Relaxed structures: MgHgI4

One point defect at a time was put into MgHgI4: Mg vacancy; I vacancy (site 3 of 4); I-on-Hg antisite. The perfect cell has 24 atoms. Its lattice was held, and the atoms relaxed.

A neutral Mg vacancy in MgHgI4 (P21/m), 24-atom cell, relaxed in PBE+D3(BJ) (VASP):
23
Lattice="0 8.71 0 8.6615 -4.355 0.0009 -4.3321 0 -12.6427" pbc="T T T"
I 0.907 -1.139 -11.343
I 0.828 3.293 -11.252
I -3.38 3.392 -11.322
I -3.303 7.853 -11.187
Hg 3.123 -1.081 -9.536
Mg -1.147 -0.941 -9.523
Mg -1.293 3.352 -9.537
Hg 3.084 3.442 -9.521
I -1.18 5.553 -7.908
I -1.273 1.207 -7.812
I 2.965 1.182 -7.849
I 3.132 5.552 -7.637
I 1.176 -0.668 -5.089
I 0.869 3.75 -4.957
I 5.178 1.93 -4.795
Hg 2.427 1.823 -3.842
I 5.975 -1.886 -3.658
Hg 1.899 6.158 -3.311
Mg 5.548 0.584 -2.453
I 6.968 4.503 -2.224
I 3.058 0.784 -1.306
I 7.727 1.75 -1.277
I 3.168 5.049 -1.278

A neutral I vacancy (site 3 of 4) in MgHgI4 (P21/m), 24-atom cell, spin-polarized, relaxed in PBE+D3(BJ) (VASP):
23
Lattice="0 8.71 0 8.6615 -4.355 0.0009 -4.3321 0 -12.6427" pbc="T T T"
I 0.621 -1.089 -11.391
I -2.659 3.266 -11.084
I -3.333 7.621 -11.15
Hg 3.278 -1.089 -10.806
Mg -1.344 7.621 -9.354
Mg -2.79 3.266 -8.254
Hg 3.837 3.266 -8.333
I 3.432 -2.705 -7.911
I 3.432 0.527 -7.911
I -0.953 1.154 -7.806
I -0.953 5.379 -7.806
I 1.212 3.266 -5.125
I 1.093 -1.089 -5.037
I 5.52 3.266 -4.897
I 5.582 -1.089 -4.829
Hg 1.101 1.12 -3.276
Hg 1.101 5.413 -3.276
Mg 5.471 1.132 -3.182
Mg 5.471 5.401 -3.182
I 3.328 1.113 -1.507
I 3.328 5.42 -1.507
I 7.573 -3.263 -1.429
I 7.573 1.085 -1.429

A neutral I-on-Hg antisite in MgHgI4 (P21/m), 24-atom cell, spin-polarized, relaxed in PBE+D3(BJ) (VASP):
24
Lattice="0 8.71 0 8.6615 -4.355 0.0009 -4.3321 0 -12.6427" pbc="T T T"
I 0.995 -1.003 -11.26
I -3.204 3.464 -11.276
I 1.004 3.416 -11.217
I -3.19 7.79 -11.235
Hg 3.232 -1.189 -9.554
Mg -1.095 -1.029 -9.482
Hg 3.243 3.258 -9.49
Mg -1.128 3.355 -9.496
I -1.117 1.172 -7.848
I -1.058 5.515 -7.802
I 3.371 1.064 -7.727
I 3.262 5.455 -7.651
I 1.574 2.733 -5.269
I 1.208 -1.251 -5.114
I 5.577 3.453 -4.767
I 5.45 -0.894 -4.744
I 0.398 4.322 -3.305
Mg 5.347 -3.099 -3.073
Mg 5.372 1.294 -3.072
Hg 1.086 0.263 -2.906
I 7.562 -3.12 -1.396
I 3.208 1.375 -1.393
I 3.229 5.759 -1.438
I 7.417 1.446 -1.24
